Computed properties of V2Fe3Ni3 (Pmmm)

The starting structure is a calculated one from the Alexandria database (agm005574195).

How was it computed?
The geometry is from r2SCAN (VASP, 500 eV cutoff) under symmetry constraints. Values from the machine-learned potential PET-OMat-S follow a separate relaxation.

Computing times, on virtual CPUs of a shared AMD EPYC server
Method | k-points | One run
r2SCAN (VASP) | 10×10×5 | not given
r2SCAN (GPAW) | 10×10×5 | 44 min on 8 CPUs
PET-OMat-S | n/a | under 1 s on 1 CPU
PBEsol+DMFT (w2dynamics) | 10×10×6 | not given
One run is the wall time to compute the 8-atom cell from scratch, at fixed geometry with those k-points, plus any analysis of its bands, orbitals and charges, which differs between methods. DMFT's k-points and times are for primitive cells, which can have fewer atoms, and one run covers its bands and all the iterations of its loop.

r2SCAN tends to overstate a metal's moments. The spins were started parallel, and another order may lie lower.

Where are the atoms?
The crystal is orthorhombic (Pmmm). Its primitive cell in fractional coordinates:
a, b, c = 3.56, 3.611, 7.138 Å; α, β, γ = 90°, 90°, 90°
V 0 0 0.2477
V 0 0 0.7523
Fe 0.5 0 0
Fe 0.5 0 0.5
Fe 0 0.5 0
Ni 0 0.5 0.5
Ni 0.5 0.5 0.2567
Ni 0.5 0.5 0.7433

What is known of its stability?
At 0 K, PET-OMat-S finds no imaginary vibration in a supercell of 32 atoms.

What does the calculation predict?
Property | Method and value
Formation energy (eV/atom) | PET-OMat-S gives −0.169
Volume per atom (Å³) | PET-OMat-S gives 11.36
Bulk modulus (GPa) | PET-OMat-S gives 148

Dynamical mean-field theory (PBEsol+DMFT in w2dynamics; U = 6.6 eV and J = 0.82 eV on Fe d; U = 8.5 eV and J = 0.93 eV on Ni d; U = 4.9 eV and J = 0.64 eV on V d) describes the paramagnet at 600 K. Such results depend on U and J. The paramagnet is a metal whose quasiparticles are damped, so its mass enhancement is rough. It has a mass enhancement of 2.0 and unscreened d moments of up to 1.1 μB.